Sc2Hf4AsP (C2/m)

Sc2Hf4AsP was derived from ScZr2As (Cmcm) by replacing Zr by Hf, then making a 2 + 2 superlattice of As and P (001) planes (on the ordered crystal's own axes).

How was it computed?
Our DFT code relaxed the cell in r2SCAN, with our DFT code's soft PAW datasets, plane waves to 500 eV, Gaussian smearing of 0.1 eV. A copy was also relaxed with the hybrid HSE06 (our DFT code) and PBEsol (our DFT code).

Computing times, on virtual CPUs of a shared AMD EPYC server
Method | k-points | One run
r2SCAN (our DFT code) | 9×9×2 | 2.5 min on 2 CPUs
r2SCAN (VASP) | 9×9×2 | not given
PBEsol (our DFT code) | 9×9×2 | 94 s on 2 CPUs
MS0 (VASP) | 9×9×2 | not given
HSE06 (our DFT code) | 9×9×2 | 1.9 min on 16 CPUs
One run is the wall time to compute the 16-atom cell from scratch, at fixed geometry with those k-points, plus any analysis of its bands, orbitals and charges, which differs between methods.

The formation energy's elemental references include orthorhombic P. HSE06 tends to make a metal's bands too wide and its moments too large, so a GGA is often nearer to measurement. The density of states is a broadened average over interpolated bands, and can be 20% or more from the value at the Fermi level itself. The k-mesh alone can make changes of about 3% in the density of states, so its trend here is hardly resolved.

Where are the atoms?
data_Sc2Hf4AsP
_symmetry_space_group_name_H-M 'C2/m'
_symmetry_Int_Tables_number 12
_cell_length_a 10.662
_cell_length_b 3.537
_cell_length_c 16.973
_cell_angle_alpha 90
_cell_angle_beta 90.14
_cell_angle_gamma 90
loop_
_atom_site_label
_atom_site_fract_x
_atom_site_fract_y
_atom_site_fract_z
Sc1 0.0648 0 0.1218
Sc2 0.0627 0 0.6278
P1 0.7632 0 0.1224
As1 0.2327 0 0.3725
Hf1 0.3594 0 0.2232
Hf2 0.6362 0 0.2666
Hf3 0.3604 0 0.0231
Hf4 0.363 0 0.5209

What is known of its stability?
At 0 K, the machine-learned potential SevenNet-l3i5 finds no imaginary vibration in a supercell of 64 atoms.

What does the calculation predict?
Formation energy (eV/atom): r2SCAN gives −0.773, HSE06 gives −0.789, PBEsol gives −0.742
Volume per atom (Å³): r2SCAN gives 20.00, HSE06 gives 20.11, PBEsol gives 19.41
Density of states within 0.4 eV of E_F (states/eV per atom): r2SCAN gives 0.74, HSE06 gives 0.60, PBEsol gives 0.80

It has no band gap in r2SCAN, and the states at the Fermi level are mainly Hf d and Sc d. It has none in HSE06 either.